Crystal record: Ga2Sb4N3P3 (P3m1)

This crystal was built from Ga2Al4N3P3 (P3m1; itself made from AlN by substitution) by replacing Al by Sb.

Method
The geometry is from r2SCAN (our DFT code, 500 eV cutoff) under symmetry constraints. Values from the hybrid HSE06 (our DFT code) and PBEsol (our DFT code) follow a separate relaxation.

Computing times, on virtual CPUs of a shared AMD EPYC server
Method | k-points | One run
r2SCAN (our DFT code) | 10×10×2 | 99 s on 1 CPU
r2SCAN (VASP) | 10×10×2 | not given
PBEsol (our DFT code) | 10×10×2 | 71 s on 1 CPU
r2SCAN+SOC (our DFT code) | 10×10×2 | 2.1 min on 2 CPUs
HSE06 (our DFT code) | 10×10×2 | 85 s on 8 CPUs
HSEsol (our DFT code) | 10×10×2 | 87 s on 8 CPUs
One run is the wall time to compute the 12-atom cell from scratch, at fixed geometry with those k-points, plus any analysis of its bands, orbitals and charges, which differs between methods.

An atom moved by 1.6 Å as the cell relaxed, so its bonds may not be those that it was built with. A machine-learned potential finds that this structure, once disturbed, distorts and gains at least 62 meV per atom. The formation energy's elemental references include orthorhombic P. HSE06 tends to make a metal's bands too wide and its moments too large, so a GGA is often nearer to measurement. The density of states is a broadened average over interpolated bands, and can be 20% or more from the value at the Fermi level itself.

Structure
The crystal is trigonal (P3m1). Its primitive cell in extended XYZ format, in Å:
12
Lattice="3.6528 0 0 -1.8264 3.1634 0 0 0 21.5117" pbc="T T T"
N 1.826 1.054 8.775
N 1.826 1.054 13.145
N 0 2.109 11.164
Sb 1.826 1.054 4.445
Sb 0 2.109 7.89
Sb 1.826 1.054 11.024
Sb 0 2.109 20.641
P 0 2.109 3.007
P 1.826 1.054 19.169
P 0 2.109 15.914
Ga 0 2.109 13.489
Ga 1.826 1.054 16.757

Properties
Property | r2SCAN | HSE06 | PBEsol
Formation energy (eV/atom) | 0.263 | 0.339 | 0.250
Volume per atom (Å³) | 20.71 | 20.41 | 19.79
Density of states within 0.4 eV of E_F (states/eV per atom) | 0.35 | 0.31 | 0.36
Highest phonon at Γ (cm⁻¹) | n/a | n/a | 543

It has no band gap in r2SCAN. It has none in HSE06 or HSEsol either. Local-orbital vdW-DF in the program SIESTA disagrees on the volume per atom, giving 23.40 Å³. GAM in the program VASP disagrees on the volume per atom, giving 22.45 Å³.

Stability
At 0 K, PBEsol finds it unstable against strain. In r2SCAN it is unstable against its elements.